Relaxed structures: Ga3AlSb4

In Ga3AlSb4, one Al atom in 4 was replaced by Ni, Cd or In. All runs used one cell of 32 atoms, in which the atoms and the lattice relaxed.

Ga3AlSb4 (Pm), relaxed in r2SCAN:
{"group": "Pm", "cell": {"a": 7.143, "b": 4.329, "c": 7.498, "beta": 90.01}, "sites": [["Al", "1a", 0.4997, 0, 0.6671], ["Ga", "1a", 0.9993, 0, 0.3327], ["Ga", "1b", 0.4998, 0.5, 0.1666], ["Ga", "1b", 0.999, 0.5, 0.8337], ["Sb", "1a", 0.1243, 0, 0.6665], ["Sb", "1a", 0.626, 0, 0.3324], ["Sb", "1b", 0.126, 0.5, 0.1666], ["Sb", "1b", 0.6262, 0.5, 0.8344]]}

Ga3AlSb4 (Pm), relaxed in r2SCAN+rVV10:
{"group": "Pm", "cell": {"a": 7.115, "b": 4.31, "c": 7.466, "beta": 90.01}, "sites": [["Al", "1a", 0.4996, 0, 0.6671], ["Ga", "1a", 0.9992, 0, 0.3326], ["Ga", "1b", 0.4997, 0.5, 0.1666], ["Ga", "1b", 0.999, 0.5, 0.8338], ["Sb", "1a", 0.1242, 0, 0.6665], ["Sb", "1a", 0.6261, 0, 0.3322], ["Sb", "1b", 0.1262, 0.5, 0.1666], ["Sb", "1b", 0.6264, 0.5, 0.8346]]}

Ga3AlSb4 (Pm), relaxed in r2SCANh:
{"group": "Pm", "cell": {"a": 7.125, "b": 4.319, "c": 7.481, "beta": 90.01}, "sites": [["Al", "1a", 0.4997, 0, 0.667], ["Ga", "1a", 0.9993, 0, 0.3327], ["Ga", "1b", 0.4998, 0.5, 0.1666], ["Ga", "1b", 0.9991, 0.5, 0.8338], ["Sb", "1a", 0.1242, 0, 0.6665], ["Sb", "1a", 0.626, 0, 0.3323], ["Sb", "1b", 0.126, 0.5, 0.1666], ["Sb", "1b", 0.6263, 0.5, 0.8345]]}

Ga3AlSb4 (Pm), relaxed in HSE06:
{"group": "Pm", "cell": {"a": 7.141, "b": 4.334, "c": 7.506, "beta": 90.01}, "sites": [["Al", "1a", 0.4999, 0, 0.667], ["Ga", "1a", 0.9994, 0, 0.3329], ["Ga", "1b", 0.4998, 0.5, 0.1665], ["Ga", "1b", 0.9993, 0.5, 0.8336], ["Sb", "1a", 0.1247, 0, 0.6666], ["Sb", "1a", 0.6257, 0, 0.3327], ["Sb", "1b", 0.1257, 0.5, 0.1666], ["Sb", "1b", 0.6259, 0.5, 0.8341]]}

Ni substituting for Al in Ga3AlSb4 (Pm), 1 in 4, spin-polarized, relaxed in r2SCAN:
32
Lattice="-7.1535 0 7.4321 7.1614 0 7.4395 7.1574 8.5854 0.0037" pbc="T T T"
Sb 4.482 6.429 1.201
Sb 0.982 0 2.475
Al 3.581 4.253 2.47
Sb 4.483 0 4.775
Ga -0.018 0 4.924
Sb -2.677 0 4.974
Ga 0.002 4.29 4.964
Sb 4.492 4.314 4.984
Ga 7.16 4.295 4.968
Ga 3.589 2.106 6.138
Ga 10.747 6.479 6.142
Sb 0.917 2.133 6.19
Sb 0.916 6.445 6.207
Sb 8.074 6.453 6.194
Ga -3.572 2.127 6.272
Ga 3.586 6.458 6.276
Sb 4.486 2.156 8.637
Ga -0.029 2.143 8.669
Ga 7.14 2.117 8.69
Ga 7.128 6.443 8.673
Ga -0.018 6.468 8.686
Sb -2.677 1.989 8.774
Sb 4.481 6.596 8.778
Ni -3.67 0 9.918
Sb 0.915 0 9.916
Al 3.581 0 9.911
Sb 0.902 4.298 9.907
Al 3.585 4.333 9.906
Sb 8.059 4.287 9.91
Ga -0.017 0 12.399
Sb 4.496 4.271 12.419
Sb 0.92 2.141 13.643

Ni substituting for Al in Ga3AlSb4 (Pm), 1 in 4, spin-polarized, relaxed in PBEsol (doubtful):
32
Lattice="-7.0973 0 7.3738 7.1144 0 7.39 7.1058 8.5902 0.0081" pbc="T T T"
Sb 4.464 6.456 1.187
Sb 1.077 0 2.448
Al 3.56 4.292 2.449
Sb 4.431 0 4.694
Ga 0.001 0 4.871
Ga 0.007 4.292 4.926
Ga 7.113 4.298 4.934
Sb -2.646 0 4.954
Sb 4.46 4.319 4.959
Sb 0.907 2.133 6.144
Ga 3.565 2.101 6.083
Ga 10.67 6.489 6.091
Ga -3.544 2.129 6.242
Sb 0.908 6.45 6.157
Ga 3.562 6.461 6.25
Sb 8.013 6.458 6.152
Ga -0.054 2.148 8.61
Sb 4.473 2.134 8.569
Ga 7.112 2.096 8.647
Ga 7.052 6.442 8.619
Ga 0.006 6.494 8.639
Sb -2.691 1.998 8.756
Sb 4.415 6.592 8.764
Ni -3.585 0 9.817
Sb 0.895 0 9.832
Sb 0.898 4.3 9.824
Al 3.569 4.298 9.83
Sb 8.003 4.291 9.832
Al 3.551 0 9.85
Ga -0.022 0 12.308
Sb 4.469 4.271 12.341
Sb 0.917 2.14 13.539

Ni substituting for Al in Ga3AlSb4 (Pm), 1 in 4, spin-polarized, relaxed in r2SCAN+rVV10:
32
Lattice="-7.1274 0 7.3962 7.1351 0 7.4034 7.1313 8.544 0.0036" pbc="T T T"
Sb 4.467 6.398 1.191
Sb 0.981 0 2.465
Al 3.567 4.231 2.457
Sb 4.468 0 4.745
Ga -0.022 0 4.901
Ga 0.001 4.27 4.941
Ga 7.133 4.274 4.945
Sb -2.667 0 4.953
Sb 4.477 4.294 4.961
Ga 3.575 2.094 6.105
Ga 10.706 6.45 6.109
Ga -3.56 2.117 6.246
Sb 0.915 2.122 6.159
Sb 0.914 6.414 6.178
Ga 3.571 6.427 6.249
Sb 8.046 6.422 6.163
Ga -0.029 2.133 8.626
Sb 4.471 2.146 8.591
Ga 7.111 2.106 8.649
Ga -0.02 6.438 8.645
Ga 7.102 6.411 8.629
Sb -2.664 1.974 8.735
Sb 4.467 6.57 8.738
Ni -3.661 0 9.869
Sb 0.912 0 9.868
Al 3.568 0 9.864
Sb 0.898 4.278 9.859
Al 3.571 4.313 9.857
Sb 8.029 4.266 9.862
Ga -0.019 0 12.34
Sb 4.481 4.25 12.361
Sb 0.918 2.13 13.578

Cd substituting for Al in Ga3AlSb4 (Pm), 1 in 4, relaxed in r2SCAN:
32
Lattice="-7.1846 0 7.5227 7.1845 0 7.5226 7.1845 8.6493 0" pbc="T T T"
Sb 4.469 6.479 1.266
Sb 0.815 0 2.511
Al 3.592 4.296 2.498
Sb -2.724 0 5.044
Ga -0.06 0 5
Ga -0.002 4.328 5.014
Sb 4.512 4.295 5.002
Ga 7.183 4.321 5.014
Sb 4.552 0 5.1
Sb 0.925 2.151 6.248
Sb 8.11 6.499 6.248
Ga 3.599 2.148 6.292
Ga -3.588 2.203 6.271
Ga 3.597 6.447 6.271
Sb 0.924 6.475 6.292
Ga 10.784 6.501 6.292
Sb -2.625 2.221 8.709
Ga 0.01 2.191 8.745
Sb 4.56 6.428 8.709
Ga 7.194 6.458 8.745
Sb 4.469 2.171 8.789
Ga 7.126 2.151 8.777
Ga -0.058 6.498 8.777
Cd -3.61 0 10.035
Sb 0.872 0 10.034
Al 3.559 0 10.047
Sb 0.909 4.347 10.031
Sb 8.094 4.303 10.031
Al 3.592 4.353 10.021
Sb 4.512 4.354 12.525
Ga 0.01 0 12.573
Sb 0.924 2.174 13.814

Cd substituting for Al in Ga3AlSb4 (Pm), 1 in 4, relaxed in PBEsol:
32
Lattice="-7.1529 0 7.4844 7.1527 0 7.4841 7.1528 8.6213 -0.0001" pbc="T T T"
Sb 4.449 6.458 1.258
Sb 0.818 0 2.499
Al 3.577 4.28 2.481
Sb -2.715 0 5.022
Ga -0.063 0 4.977
Ga -0.002 4.314 4.991
Sb 4.492 4.282 4.979
Ga 7.151 4.307 4.991
Sb 4.531 0 5.063
Sb 0.921 2.143 6.214
Ga -3.573 2.197 6.238
Ga 3.58 6.425 6.238
Sb 8.074 6.479 6.214
Ga 3.583 2.14 6.253
Sb 0.92 6.454 6.26
Ga 10.736 6.482 6.253
Ga 7.093 2.143 8.735
Sb -2.613 2.202 8.671
Ga 0.013 2.184 8.704
Sb 4.448 2.164 8.742
Sb 4.539 6.419 8.671
Ga 7.166 6.438 8.703
Ga -0.059 6.478 8.735
Cd -3.595 0 9.981
Sb 0.867 0 9.982
Al 3.544 0 9.994
Sb 0.903 4.334 9.98
Al 3.576 4.341 9.966
Sb 8.056 4.287 9.979
Ga 0.012 0 12.51
Sb 4.492 4.34 12.463
Sb 0.92 2.167 13.745

Cd substituting for Al in Ga3AlSb4 (Pm), 1 in 4, relaxed in r2SCAN+rVV10:
32
Lattice="-7.1565 0 7.4906 7.1567 0 7.4909 7.1566 8.6032 0.0001" pbc="T T T"
Sb 4.452 6.442 1.26
Sb 0.812 0 2.5
Al 3.576 4.268 2.49
Sb -2.713 0 5.024
Ga -0.061 0 4.978
Ga -0.003 4.305 4.992
Sb 4.496 4.271 4.983
Ga 7.154 4.298 4.992
Sb 4.536 0 5.077
Sb 0.923 2.139 6.22
Ga -3.575 2.191 6.245
Ga 3.582 6.412 6.245
Sb 8.08 6.465 6.22
Ga 3.585 2.136 6.266
Sb 0.921 6.441 6.265
Ga 10.741 6.467 6.267
Ga 7.097 2.14 8.738
Sb -2.611 2.204 8.671
Ga 0.012 2.178 8.706
Sb 4.545 6.399 8.671
Ga 7.169 6.425 8.706
Ga -0.06 6.463 8.737
Sb 4.452 2.161 8.751
Cd -3.599 0 9.996
Sb 0.868 0 9.992
Al 3.544 0 10.006
Sb 0.905 4.324 9.989
Al 3.576 4.335 9.981
Sb 8.061 4.279 9.989
Ga 0.011 0 12.518
Sb 4.496 4.332 12.473
Sb 0.922 2.162 13.756

Cd substituting for Al in Ga3AlSb4 (Pm), 1 in 4, relaxed in HSE06:
32
Lattice="-7.1654 0 7.5291 7.1688 0 7.5324 7.1671 8.6823 0.0016" pbc="T T T"
Sb 4.454 6.507 1.272
Sb 0.809 0 2.514
Al 3.591 4.319 2.495
Sb -2.721 0 5.047
Ga -0.053 0 5.012
Ga 0.003 4.344 5.023
Sb 4.495 4.312 5.005
Ga 7.17 4.339 5.024
Sb 4.534 0 5.108
Ga -3.572 2.212 6.27
Sb 0.918 2.16 6.258
Ga 3.597 2.156 6.295
Sb 0.918 6.5 6.296
Ga 3.595 6.47 6.271
Sb 8.085 6.522 6.259
Ga 10.764 6.526 6.297
Sb -2.627 2.235 8.721
Sb 4.54 6.447 8.722
Ga 0.013 2.199 8.763
Sb 4.456 2.175 8.803
Ga 7.117 2.161 8.793
Ga -0.05 6.522 8.792
Ga 7.18 6.483 8.764
Cd -3.588 0 10.037
Sb 0.872 0 10.044
Sb 8.077 4.321 10.043
Sb 0.91 4.362 10.041
Al 3.593 4.363 10.025
Al 3.559 0 10.055
Sb 4.497 4.37 12.536
Ga 0.016 0 12.588
Sb 0.919 2.182 13.827

In substituting for Al in Ga3AlSb4 (Pm), 1 in 4, relaxed in r2SCAN:
32
Lattice="-7.1699 0 7.5284 7.1707 0 7.5291 7.1703 8.6888 0.0004" pbc="T T T"
Sb 4.466 6.513 1.264
Sb 0.774 0 2.511
Al 3.583 4.343 2.507
Sb -2.706 0 5.036
Ga -0.036 0 5.038
Ga -0.002 4.347 5.023
Sb 4.495 4.326 5.011
Ga 7.169 4.342 5.023
Sb 4.534 0 5.137
Ga -3.586 2.197 6.25
Sb 0.912 2.171 6.262
Ga 3.585 2.183 6.296
Sb 0.911 6.507 6.285
Ga 3.585 6.492 6.251
Sb 8.082 6.518 6.262
Ga 10.755 6.506 6.296
Sb -2.629 2.261 8.709
Sb 4.542 6.428 8.71
Ga 0.028 2.188 8.77
Sb 4.466 2.176 8.793
Ga 7.131 2.185 8.777
Ga -0.039 6.504 8.776
Ga 7.198 6.501 8.771
In -3.589 0 10.035
Sb 0.88 0 10.041
Al 3.572 0 10.042
Al 3.583 4.346 10.036
Sb 8.07 4.332 10.044
Sb 0.9 4.357 10.043
Sb 4.496 4.363 12.54
Ga 0.026 0 12.572
Sb 0.911 2.181 13.813

In substituting for Al in Ga3AlSb4 (Pm), 1 in 4, relaxed in PBEsol:
32
Lattice="-7.1387 0 7.5014 7.1403 0 7.5029 7.1395 8.6579 0.0008" pbc="T T T"
Sb 4.446 6.489 1.257
Sb 0.769 0 2.503
Al 3.567 4.325 2.499
Sb -2.695 0 5.019
Ga -0.035 0 5.022
Ga -0.001 4.332 5.007
Sb 4.477 4.311 4.996
Ga 7.139 4.326 5.008
Sb 4.515 0 5.117
Ga -3.571 2.189 6.227
Sb 0.908 2.163 6.24
Ga 3.569 6.469 6.228
Sb 8.047 6.495 6.24
Ga 3.569 2.175 6.272
Sb 0.907 6.485 6.263
Ga 10.709 6.483 6.273
Sb -2.615 2.25 8.677
Ga 0.033 2.179 8.74
Ga 7.102 2.178 8.746
Sb 4.524 6.408 8.677
Ga -0.038 6.48 8.745
Ga 7.172 6.479 8.741
Sb 4.447 2.169 8.759
In -3.574 0 10
Sb 0.876 0 10.007
Al 3.559 0 10.007
Sb 0.893 4.342 10.009
Al 3.568 4.333 10.001
Sb 8.033 4.316 10.01
Ga 0.029 0 12.527
Sb 4.477 4.347 12.498
Sb 0.908 2.173 13.765

In substituting for Al in Ga3AlSb4 (Pm), 1 in 4, relaxed in r2SCAN+rVV10:
32
Lattice="-7.141 0 7.4943 7.1418 0 7.4951 7.1414 8.6489 0.0004" pbc="T T T"
Sb 4.448 6.483 1.257
Sb 0.77 0 2.5
Al 3.567 4.321 2.496
Sb -2.694 0 5.014
Ga -0.036 0 5.017
Ga -0.002 4.327 5.001
Sb 4.479 4.306 4.99
Ga 7.139 4.322 5.001
Sb 4.517 0 5.115
Ga -3.572 2.186 6.221
Sb 0.909 2.161 6.233
Ga 3.569 6.463 6.222
Sb 8.05 6.488 6.234
Ga 3.57 2.173 6.267
Sb 0.908 6.478 6.257
Ga 10.711 6.476 6.267
Sb -2.616 2.249 8.668
Ga 0.029 2.177 8.73
Ga 7.102 2.176 8.736
Sb 4.526 6.399 8.668
Ga -0.04 6.473 8.736
Ga 7.17 6.472 8.731
Sb 4.449 2.166 8.752
In -3.576 0 9.99
Sb 0.875 0 9.996
Al 3.557 0 9.997
Sb 0.895 4.337 9.999
Al 3.568 4.328 9.991
Sb 8.036 4.312 9.999
Ga 0.026 0 12.515
Sb 4.479 4.343 12.485
Sb 0.909 2.171 13.751

In substituting for Al in Ga3AlSb4 (Pm), 1 in 4, relaxed in r2SCANh:
32
Lattice="-7.1513 0 7.5103 7.1523 0 7.5111 7.1518 8.6671 0.0004" pbc="T T T"
Sb 4.455 6.497 1.26
Sb 0.774 0 2.505
Al 3.574 4.332 2.501
Sb -2.698 0 5.024
Ga -0.035 0 5.026
Ga -0.002 4.336 5.01
Sb 4.484 4.316 5.001
Ga 7.15 4.331 5.011
Sb 4.522 0 5.123
Ga -3.577 2.191 6.236
Sb 0.909 2.165 6.247
Ga 3.575 6.476 6.236
Sb 8.061 6.502 6.247
Ga 3.576 2.177 6.28
Sb 0.908 6.491 6.269
Ga 10.727 6.49 6.281
Ga 0.028 2.182 8.749
Sb -2.622 2.254 8.689
Sb 4.529 6.413 8.69
Ga 7.179 6.485 8.75
Sb 4.456 2.17 8.771
Ga 7.114 2.18 8.755
Ga -0.038 6.488 8.755
In -3.58 0 10.011
Sb 0.877 0 10.017
Al 3.563 0 10.018
Sb 0.897 4.345 10.019
Al 3.574 4.335 10.012
Sb 8.049 4.322 10.02
Ga 0.025 0 12.541
Sb 4.484 4.352 12.511
Sb 0.909 2.176 13.78

In substituting for Al in Ga3AlSb4 (Pm), 1 in 4, relaxed in HSE06:
32
Lattice="-7.1676 0 7.5355 7.1684 0 7.5363 7.168 8.6971 0.0004" pbc="T T T"
Sb 4.463 6.52 1.267
Sb 0.777 0 2.513
Al 3.583 4.348 2.51
Sb -2.707 0 5.039
Ga -0.035 0 5.042
Sb 4.492 4.33 5.014
Ga 7.167 4.346 5.026
Ga -0.001 4.351 5.026
Sb 4.531 0 5.138
Ga -3.584 2.199 6.257
Sb 0.909 2.173 6.268
Ga 3.584 2.185 6.302
Sb 0.908 6.514 6.29
Ga 3.584 6.498 6.257
Sb 8.077 6.524 6.268
Ga 10.752 6.512 6.302
Sb -2.631 2.262 8.722
Sb 4.537 6.435 8.722
Ga 0.029 2.19 8.78
Sb 4.463 2.177 8.803
Ga 7.131 2.187 8.786
Ga -0.037 6.51 8.785
Ga 7.197 6.508 8.78
In -3.587 0 10.045
Al 3.583 4.349 10.046
Sb 0.883 0 10.05
Al 3.573 0 10.053
Sb 8.07 4.337 10.053
Sb 0.902 4.361 10.052
Ga 0.027 0 12.582
Sb 4.492 4.367 12.55
Sb 0.909 2.183 13.826
